Relaxed structures: ScGa2AlO6

Biaxial strain was applied to ScGa2AlO6 in the (0001) plane. Positive strain is tensile. The atoms and the rest of the lattice relaxed, so that the only stress is the imposed one.

ScGa2AlO6 (R3), relaxed in PBEsol (VASP):
{"group": "R3", "cell": {"a": 5.042, "c": 13.411}, "sites": [["Al", "3a", 0, 0, 0.1483], ["Ga", "3a", 0, 0, 0.3577], ["Ga", "3a", 0, 0, 0.6462], ["O", "9b", 0.0103, 0.3608, 0.4148], ["O", "9b", 0.0254, 0.7231, 0.2477], ["Sc", "3a", 0, 0, 0.8603]]}

ScGa2AlO6 (R3), relaxed in LDA (CP2K):
{"group": "R3", "cell": {"a": 5.006, "c": 13.287}, "sites": [["Al", "3a", 0, 0, 0.1484], ["Ga", "3a", 0, 0, 0.3582], ["Ga", "3a", 0, 0, 0.646], ["O", "9b", 0.0106, 0.3619, 0.415], ["O", "9b", 0.0242, 0.7228, 0.2475], ["Sc", "3a", 0, 0, 0.8601]]}

ScGa2AlO6 (R3), -0.75% biaxial strain in the (0001) plane, relaxed in PBEsol (VASP):
{"group": "R3", "cell": {"a": 5.004, "c": 13.49}, "sites": [["Al", "3a", 0, 0, 0.1485], ["Ga", "3a", 0, 0, 0.3572], ["Ga", "3a", 0, 0, 0.6469], ["O", "9b", 0.01, 0.3605, 0.4148], ["O", "9b", 0.0256, 0.7228, 0.2477], ["Sc", "3a", 0, 0, 0.8598]]}

ScGa2AlO6 (R3), -0.75% biaxial strain in the (0001) plane, relaxed in LDA (CP2K):
{"group": "R3", "cell": {"a": 4.968, "c": 13.368}, "sites": [["Al", "3a", 0, 0, 0.8514], ["Ga", "3a", 0, 0, 0.3533], ["Ga", "3a", 0, 0, 0.6424], ["O", "9b", 0.0283, 0.3436, 0.9183], ["O", "9b", 0.0559, 0.6911, 0.4192], ["Sc", "3a", 0, 0, 0.1405]]}

ScGa2AlO6 (R3), -1.5% biaxial strain in the (0001) plane, relaxed in PBEsol (VASP):
{"group": "R3", "cell": {"a": 4.966, "c": 13.571}, "sites": [["Al", "3a", 0, 0, 0.8513], ["Ga", "3a", 0, 0, 0.3523], ["Ga", "3a", 0, 0, 0.6433], ["O", "9b", 0.0269, 0.3429, 0.9185], ["O", "9b", 0.0559, 0.6926, 0.4189], ["Sc", "3a", 0, 0, 0.1408]]}

ScGa2AlO6 (R3), -1.5% biaxial strain in the (0001) plane, relaxed in LDA (CP2K):
{"group": "R3", "cell": {"a": 4.931, "c": 13.45}, "sites": [["Al", "3a", 0, 0, 0.8511], ["Ga", "3a", 0, 0, 0.3525], ["Ga", "3a", 0, 0, 0.6429], ["O", "9b", 0.028, 0.3431, 0.9183], ["O", "9b", 0.0556, 0.6913, 0.4191], ["Sc", "3a", 0, 0, 0.1411]]}

ScGa2AlO6 (R3), -2.25% biaxial strain in the (0001) plane, relaxed in PBEsol (VASP):
{"group": "R3", "cell": {"a": 4.928, "c": 13.654}, "sites": [["Al", "3a", 0, 0, 0.851], ["Ga", "3a", 0, 0, 0.3515], ["Ga", "3a", 0, 0, 0.6439], ["O", "9b", 0.0265, 0.3426, 0.9185], ["O", "9b", 0.0556, 0.6928, 0.4189], ["Sc", "3a", 0, 0, 0.1414]]}

ScGa2AlO6 (R3), -2.25% biaxial strain in the (0001) plane, relaxed in LDA (CP2K):
{"group": "R3", "cell": {"a": 4.893, "c": 13.535}, "sites": [["Al", "3a", 0, 0, 0.8509], ["Ga", "3a", 0, 0, 0.3518], ["Ga", "3a", 0, 0, 0.6434], ["O", "9b", 0.0276, 0.3426, 0.9183], ["O", "9b", 0.0553, 0.6915, 0.4191], ["Sc", "3a", 0, 0, 0.1417]]}

ScGa2AlO6 (R3), -2.25% biaxial strain in the (0001) plane, other dimensions held, relaxed in PBEsol (VASP):
{"group": "R3", "cell": {"a": 4.928, "c": 13.411}, "sites": [["Al", "3a", 0, 0, 0.8512], ["Ga", "3a", 0, 0, 0.352], ["Ga", "3a", 0, 0, 0.6428], ["O", "9b", 0.0274, 0.3426, 0.9188], ["O", "9b", 0.057, 0.6942, 0.4193], ["Sc", "3a", 0, 0, 0.1398]]}

ScGa2AlO6 (R3), -2.25% biaxial strain in the (0001) plane, other dimensions held, relaxed in LDA (CP2K):
{"group": "R3", "cell": {"a": 4.893, "c": 13.288}, "sites": [["Al", "3a", 0, 0, 0.8511], ["Ga", "3a", 0, 0, 0.3522], ["Ga", "3a", 0, 0, 0.6423], ["O", "9b", 0.0285, 0.3426, 0.9186], ["O", "9b", 0.0569, 0.6929, 0.4195], ["Sc", "3a", 0, 0, 0.14]]}
